Relaxed structures: Cu3Ge

Films of Cu3Ge with (311) faces were cut to different thicknesses. Each has the bulk's composition, and bare surfaces. The in-plane lattice was held at the bulk's, and all atoms relaxed.

The (311) surface of Cu3Ge (Pm-3m), 4.4 Å film, relaxed in r2SCAN:
16
Lattice="5.195 0 0 -2.5975 8.6149 0 0 0 16.3093" pbc="T T F"
Ge 0 6.684 6.542
Cu 2.597 6.531 6.592
Ge 2.597 4.107 7.037
Cu 1.273 2.075 7.112
Cu 3.922 2.075 7.112
Cu 0 4.249 7.13
Cu -1.326 8.34 7.686
Cu 1.326 8.34 7.686
Cu -1.326 5.757 8.623
Cu 1.326 5.757 8.623
Cu 2.597 1.233 9.179
Cu 1.324 3.408 9.197
Cu 3.871 3.408 9.197
Ge 0 1.375 9.273
Cu 2.597 7.566 9.718
Ge 0 7.413 9.767

The (311) surface of Cu3Ge (Pm-3m), 4.4 Å film, relaxed in PBEsol:
16
Lattice="5.1739 0 0 -2.587 8.58 0 0 0 16.3093" pbc="T T F"
Ge 0 6.622 6.542
Cu 2.587 6.497 6.605
Ge 2.587 4.096 7.047
Cu 1.27 2.065 7.104
Cu 3.904 2.065 7.104
Cu 0 4.22 7.154
Cu -1.315 8.303 7.667
Cu 1.315 8.303 7.667
Cu -1.315 5.737 8.642
Cu 1.315 5.737 8.642
Cu 2.587 1.24 9.155
Cu 1.317 3.395 9.206
Cu 3.857 3.395 9.206
Ge 0 1.364 9.262
Cu 2.587 7.543 9.704
Ge 0 7.418 9.767

The (311) surface of Cu3Ge (Pm-3m), 5.5 Å film, relaxed in r2SCAN:
20
Lattice="5.195 0 0 -2.5975 8.6149 0 0 0 17.4123" pbc="T T F"
Ge 0 6.584 6.544
Cu 1.271 2.118 6.714
Cu 3.924 2.118 6.714
Cu 2.597 6.436 6.666
Cu 0 4.205 7.333
Ge 2.597 4.015 7.471
Cu -1.311 8.315 7.675
Cu 1.311 8.315 7.675
Ge 0 1.566 8.706
Cu 2.597 1.566 8.706
Cu -1.299 5.874 8.706
Cu 1.299 5.874 8.706
Cu 1.287 3.432 9.738
Cu 3.908 3.432 9.738
Ge 0 7.732 9.941
Cu 2.597 7.543 10.079
Cu 1.271 1.014 10.699
Cu 3.924 1.014 10.699
Cu 0 5.312 10.747
Ge 2.597 5.164 10.868

The (311) surface of Cu3Ge (Pm-3m), 5.5 Å film, relaxed in PBEsol:
20
Lattice="5.1739 0 0 -2.587 8.58 0 0 0 17.4123" pbc="T T F"
Ge 0 6.512 6.548
Cu 1.272 2.08 6.708
Cu 3.902 2.08 6.708
Cu 2.587 6.411 6.663
Ge 2.587 4.003 7.444
Cu 0 4.141 7.389
Cu -1.299 8.269 7.682
Cu 1.299 8.269 7.682
Ge 0 1.56 8.706
Cu 2.587 1.56 8.706
Cu -1.293 5.85 8.706
Cu 1.293 5.85 8.706
Cu 1.288 3.431 9.731
Cu 3.886 3.431 9.731
Cu 2.587 7.559 10.023
Ge 0 7.697 9.969
Cu 1.272 1.04 10.704
Cu 3.902 1.04 10.704
Cu 0 5.289 10.75
Ge 2.587 5.188 10.864

The (311) surface of Cu3Ge (Pm-3m), 6.6 Å film, relaxed in r2SCAN:
24
Lattice="5.195 0 0 -2.5975 8.6149 0 0 0 18.5154" pbc="T T F"
Ge 0 6.556 6.629
Cu 1.292 2.196 6.804
Cu 3.903 2.196 6.804
Cu 2.597 6.497 6.805
Ge 2.597 4.116 7.413
Cu 0 4.24 7.445
Cu -1.296 8.438 7.503
Cu 1.296 8.438 7.503
Ge 0 1.582 8.799
Cu 2.597 1.553 8.843
Cu -1.289 5.892 8.863
Cu 1.289 5.892 8.863
Cu 1.289 3.506 9.652
Cu 3.906 3.506 9.652
Ge 0 7.816 9.717
Cu 2.597 7.845 9.672
Cu 1.296 0.96 11.012
Cu 3.899 0.96 11.012
Cu 0 5.158 11.07
Ge 2.597 5.282 11.103
Cu 2.597 2.901 11.711
Cu -1.292 7.202 11.711
Cu 1.292 7.202 11.711
Ge 0 2.842 11.887

The (311) surface of Cu3Ge (Pm-3m), 6.6 Å film, relaxed in PBEsol:
24
Lattice="5.1739 0 0 -2.587 8.58 0 0 0 18.5154" pbc="T T F"
Ge 0 6.505 6.638
Cu 1.286 2.181 6.81
Cu 3.888 2.181 6.81
Cu 2.587 6.473 6.808
Ge 2.587 4.109 7.389
Cu 0 4.206 7.469
Cu -1.29 8.401 7.503
Cu 1.29 8.401 7.503
Cu 2.587 1.544 8.849
Ge 0 1.573 8.811
Cu -1.289 5.864 8.869
Cu 1.289 5.864 8.869
Cu 1.289 3.496 9.646
Cu 3.885 3.496 9.646
Ge 0 7.787 9.704
Cu 2.587 7.816 9.666
Cu 1.29 0.959 11.012
Cu 3.884 0.959 11.012
Cu 0 5.154 11.046
Ge 2.587 5.251 11.126
Cu 2.587 2.887 11.708
Cu -1.286 7.179 11.706
Cu 1.286 7.179 11.706
Ge 0 2.855 11.877
